Relaxed structures: Mg3Zn5Te8

In Mg3Zn5Te8, one Zn atom in 10 (site 3 of 3) was replaced by Al or Ag. All runs used one cell of 32 atoms, in which the atoms and the lattice relaxed.

Mg3Zn5Te8 (Pmm2), relaxed in r2SCAN (VASP):
{"group": "Pmm2", "cell": {"a": 4.403, "b": 17.709, "c": 6.253}, "sites": [["Mg", "1b", 0, 0.5, 0.5], ["Mg", "2g", 0, 0.2463, 0.4997], ["Te", "1c", 0.5, 0, 0.2592], ["Te", "1d", 0.5, 0.5, 0.2327], ["Te", "2g", 0, 0.1189, 0.7603], ["Te", "2g", 0, 0.3732, 0.7605], ["Te", "2h", 0.5, 0.2477, 0.2316], ["Zn", "1a", 0, 0, 0.5028], ["Zn", "2h", 0.5, 0.1205, 0.0014], ["Zn", "2h", 0.5, 0.374, 0.999]]}

Al substituting for Zn (site 3 of 3) in Mg3Zn5Te8 (Pmm2), 1 in 10, relaxed in r2SCAN (VASP):
{"group": "Amm2", "cell": {"a": 17.811, "b": 8.922, "c": 12.406}, "sites": [["Al", "2a", 0, 0, 0.7547], ["Mg", "2b", 0.5, 0, 0.2507], ["Mg", "2b", 0.5, 0, 0.751], ["Mg", "4c", 0.2469, 0, 0.2496], ["Mg", "4c", 0.2469, 0, 0.7525], ["Te", "4c", 0.1178, 0, 0.6199], ["Te", "4c", 0.1192, 0, 0.1183], ["Te", "4c", 0.3727, 0, 0.6205], ["Te", "4c", 0.3734, 0, 0.1196], ["Te", "4d", 0, 0.2429, 0.3688], ["Te", "4e", 0.5, 0.2497, 0.3835], ["Te", "8f", 0.2483, 0.2487, 0.3839], ["Zn", "2a", 0, 0, 0.2449], ["Zn", "8f", 0.1218, 0.2474, 0.9979], ["Zn", "8f", 0.3749, 0.2498, 0.5016]]}

Al substituting for Zn (site 3 of 3) in Mg3Zn5Te8 (Pmm2), 1 in 10, relaxed in PBEsol (VASP):
{"group": "Amm2", "cell": {"a": 17.719, "b": 8.858, "c": 12.364}, "sites": [["Al", "2a", 0, 0, 0.7547], ["Mg", "2b", 0.5, 0, 0.2506], ["Mg", "2b", 0.5, 0, 0.751], ["Mg", "4c", 0.2466, 0, 0.2494], ["Mg", "4c", 0.2467, 0, 0.7527], ["Te", "4c", 0.1178, 0, 0.6188], ["Te", "4c", 0.1187, 0, 0.1174], ["Te", "4c", 0.3725, 0, 0.6198], ["Te", "4c", 0.3732, 0, 0.1188], ["Te", "4d", 0, 0.2413, 0.3692], ["Te", "4e", 0.5, 0.2496, 0.3847], ["Te", "8f", 0.2482, 0.2485, 0.3852], ["Zn", "2a", 0, 0, 0.2436], ["Zn", "8f", 0.1214, 0.2478, 0.9978], ["Zn", "8f", 0.3747, 0.2497, 0.5016]]}

Ag substituting for Zn (site 3 of 3) in Mg3Zn5Te8 (Pmm2), 1 in 10, spin-polarized, relaxed in r2SCAN (VASP):
{"group": "Amm2", "cell": {"a": 17.612, "b": 8.833, "c": 12.6}, "sites": [["Ag", "2a", 0, 0, 0.7521], ["Mg", "2b", 0.5, 0, 0.2501], ["Mg", "2b", 0.5, 0, 0.7513], ["Mg", "4c", 0.2455, 0, 0.2497], ["Mg", "4c", 0.2469, 0, 0.7509], ["Te", "4c", 0.1183, 0, 0.1185], ["Te", "4c", 0.1226, 0, 0.6167], ["Te", "4c", 0.3731, 0, 0.1191], ["Te", "4c", 0.3739, 0, 0.6188], ["Te", "4d", 0, 0.2429, 0.3744], ["Te", "4e", 0.5, 0.2497, 0.3835], ["Te", "8f", 0.2482, 0.25, 0.383], ["Zn", "2a", 0, 0, 0.2505], ["Zn", "8f", 0.1206, 0.2478, 0.4996], ["Zn", "8f", 0.3736, 0.2499, 0.0006]]}

Ag substituting for Zn (site 3 of 3) in Mg3Zn5Te8 (Pmm2), 1 in 10, spin-polarized, relaxed in PBEsol (VASP):
{"group": "Amm2", "cell": {"a": 17.519, "b": 8.773, "c": 12.524}, "sites": [["Ag", "2a", 0, 0, 0.7522], ["Mg", "2b", 0.5, 0, 0.2502], ["Mg", "2b", 0.5, 0, 0.7512], ["Mg", "4c", 0.2448, 0, 0.2496], ["Mg", "4c", 0.2462, 0, 0.7505], ["Te", "4c", 0.1174, 0, 0.1176], ["Te", "4c", 0.1211, 0, 0.6166], ["Te", "4c", 0.3729, 0, 0.1186], ["Te", "4c", 0.3737, 0, 0.6181], ["Te", "4d", 0, 0.2441, 0.3732], ["Te", "4e", 0.5, 0.2497, 0.3847], ["Te", "8f", 0.2478, 0.25, 0.8844], ["Zn", "2a", 0, 0, 0.2506], ["Zn", "8f", 0.1201, 0.2476, 0.4994], ["Zn", "8f", 0.3736, 0.2498, 0.0007]]}
